Relaxed structures: Ga4Al2N5As

In Ga4Al2N5As, one N atom in 15 (site 5 of 5) was replaced by C or O. All runs used one cell of 36 atoms, in which the atoms and the lattice relaxed.

Ga4Al2N5As (P3m1), relaxed in r2SCAN:
{"group": "P3m1", "cell": {"a": 3.273, "c": 16.441}, "sites": [["Al", "1a", 0, 0, 0.1353], ["Al", "1c", "2/3", "1/3", 0.3651], ["As", "1a", 0, 0, 0.2851], ["Ga", "1a", 0, 0, 0.5174], ["Ga", "1a", 0, 0, 0.8287], ["Ga", "1c", "2/3", "1/3", 0.6732], ["Ga", "1c", "2/3", "1/3", 0.9842], ["N", "1a", 0, 0, 0.636], ["N", "1a", 0, 0, 0.9487], ["N", "1c", "2/3", "1/3", 0.105], ["N", "1c", "2/3", "1/3", 0.479], ["N", "1c", "2/3", "1/3", 0.7924]]}

Ga4Al2N5As (P3m1), relaxed in PBEsol:
{"group": "P3m1", "cell": {"a": 3.252, "c": 16.591}, "sites": [["Al", "1a", 0, 0, 0.8666], ["Al", "1b", "1/3", "2/3", 0.6321], ["As", "1a", 0, 0, 0.7166], ["Ga", "1a", 0, 0, 0.1715], ["Ga", "1a", 0, 0, 0.4809], ["Ga", "1b", "1/3", "2/3", 0.0169], ["Ga", "1b", "1/3", "2/3", 0.326], ["N", "1a", 0, 0, 0.0525], ["N", "1a", 0, 0, 0.3632], ["N", "1b", "1/3", "2/3", 0.2078], ["N", "1b", "1/3", "2/3", 0.519], ["N", "1b", "1/3", "2/3", 0.8969]]}

C substituting for N (site 5 of 5) in Ga4Al2N5As (P3m1), 1 in 15, relaxed in r2SCAN:
{"group": "P31m", "cell": {"a": 5.658, "c": 16.485}, "sites": [["Al", "1a", 0, 0, 0.3661], ["Al", "2b", "1/3", "2/3", 0.3653], ["Al", "3c", 0, 0.3326, 0.1309], ["As", "3c", 0, 0.3325, 0.2835], ["C", "1a", 0, 0, 0.795], ["Ga", "1a", 0, 0, 0.677], ["Ga", "1a", 0, 0, 0.9801], ["Ga", "2b", "1/3", "2/3", 0.6758], ["Ga", "2b", "1/3", "2/3", 0.9831], ["Ga", "3c", 0, 0.3312, 0.8281], ["Ga", "3c", 0, 0.3343, 0.5193], ["N", "1a", 0, 0, 0.1044], ["N", "1a", 0, 0, 0.4786], ["N", "2b", "1/3", "2/3", 0.106], ["N", "2b", "1/3", "2/3", 0.4776], ["N", "2b", "1/3", "2/3", 0.7939], ["N", "3c", 0, 0.3361, 0.6349], ["N", "3c", 0, 0.3367, 0.9518]]}

C substituting for N (site 5 of 5) in Ga4Al2N5As (P3m1), 1 in 15, relaxed in PBEsol:
{"group": "P31m", "cell": {"a": 5.647, "c": 16.538}, "sites": [["Al", "1a", 0, 0, 0.3674], ["Al", "2b", "1/3", "2/3", 0.3666], ["Al", "3c", 0, 0.3325, 0.1295], ["As", "3c", 0, 0.3324, 0.2825], ["C", "1a", 0, 0, 0.7952], ["Ga", "1a", 0, 0, 0.6774], ["Ga", "1a", 0, 0, 0.9793], ["Ga", "2b", "1/3", "2/3", 0.6761], ["Ga", "2b", "1/3", "2/3", 0.9826], ["Ga", "3c", 0, 0.3314, 0.8279], ["Ga", "3c", 0, 0.3343, 0.52], ["N", "1a", 0, 0, 0.1035], ["N", "1a", 0, 0, 0.4797], ["N", "2b", "1/3", "2/3", 0.1053], ["N", "2b", "1/3", "2/3", 0.4788], ["N", "2b", "1/3", "2/3", 0.794], ["N", "3c", 0, 0.3359, 0.6355], ["N", "3c", 0, 0.3367, 0.9515]]}

O substituting for N (site 5 of 5) in Ga4Al2N5As (P3m1), 1 in 15, relaxed in r2SCAN:
{"group": "P31m", "cell": {"a": 5.695, "c": 16.469}, "sites": [["Al", "1a", 0, 0, 0.365], ["Al", "2b", "1/3", "2/3", 0.3646], ["Al", "3c", 0, 0.333, 0.1369], ["As", "3c", 0, 0.333, 0.2857], ["Ga", "1a", 0, 0, 0.6683], ["Ga", "1a", 0, 0, 0.9851], ["Ga", "2b", "1/3", "2/3", 0.6718], ["Ga", "2b", "1/3", "2/3", 0.986], ["Ga", "3c", 0, 0.334, 0.5157], ["Ga", "3c", 0, 0.3446, 0.8301], ["N", "1a", 0, 0, 0.1052], ["N", "1a", 0, 0, 0.4792], ["N", "2b", "1/3", "2/3", 0.1058], ["N", "2b", "1/3", "2/3", 0.4788], ["N", "2b", "1/3", "2/3", 0.7915], ["N", "3c", 0, 0.3331, 0.9489], ["N", "3c", 0, 0.3332, 0.6356], ["O", "1a", 0, 0, 0.7912]]}

O substituting for N (site 5 of 5) in Ga4Al2N5As (P3m1), 1 in 15, relaxed in PBEsol:
{"group": "P31m", "cell": {"a": 5.653, "c": 16.636}, "sites": [["Al", "1a", 0, 0, 0.3679], ["Al", "2b", "1/3", "2/3", 0.3673], ["Al", "3c", 0, 0.333, 0.1351], ["As", "3c", 0, 0.3327, 0.2837], ["Ga", "1a", 0, 0, 0.669], ["Ga", "1a", 0, 0, 0.9842], ["Ga", "2b", "1/3", "2/3", 0.6727], ["Ga", "2b", "1/3", "2/3", 0.9852], ["Ga", "3c", 0, 0.3341, 0.5175], ["Ga", "3c", 0, 0.3442, 0.8302], ["N", "1a", 0, 0, 0.1032], ["N", "1a", 0, 0, 0.4813], ["N", "2b", "1/3", "2/3", 0.1039], ["N", "2b", "1/3", "2/3", 0.4806], ["N", "2b", "1/3", "2/3", 0.7912], ["N", "3c", 0, 0.3333, 0.9477], ["N", "3c", 0, 0.3336, 0.6363], ["O", "1a", 0, 0, 0.7911]]}
